Crystal record: Li4AgInSi2 (R-3m)

Li4AgInSi2 was modelled from Li4AgInGe2 (R-3m; itself made from Li2CdPb by substitution) by replacing Ge by Si.

The geometry is from PBEsol (VASP, 520 eV cutoff) under symmetry constraints. Values from the machine-learned potential PET-OMat-S follow a separate relaxation.

Computing times, on virtual CPUs of a shared server
Method | k-points | One run
PBEsol (VASP) | 10×10×10 | 4.1 min on 1 CPU
TPSS (VASP) | 10×10×10 | 7.2 min on 1 CPU
PET-OMat-S | n/a | under 1 s on 1 CPU
One run is the wall time to compute the 8-atom cell from scratch, at fixed geometry with those k-points, plus any analysis of its bands, orbitals and charges, which differs between methods.

A machine-learned potential finds that this structure, once disturbed, distorts and gains at least 47 meV per atom. The density of states is a broadened average over interpolated bands, and can be 20% or more from the value at the Fermi level itself.

{"space_group": "R-3m (No. 166, hexagonal axes)", "abc_angstrom": [4.38, 4.38, 21.536], "angles": [90, 90, 120], "sites": [["Li", "6c", 0, 0, 0.1275], ["Li", "6c", 0, 0, 0.3785], ["Si", "6c", 0, 0, 0.2493], ["Ag", "3b", 0, 0, 0.5], ["In", "3a", 0, 0, 0]]}

Method | Formation energy (eV/atom) | Volume per atom (Å³) | Density of states at E_F (states/eV per atom)
PBEsol | −0.158 | 14.91 | 0.32
PET-OMat-S | −0.142 | 15.51 | n/a

It has no band gap in PBEsol.

At 0 K, PET-OMat-S finds almost no stiffness against one strain.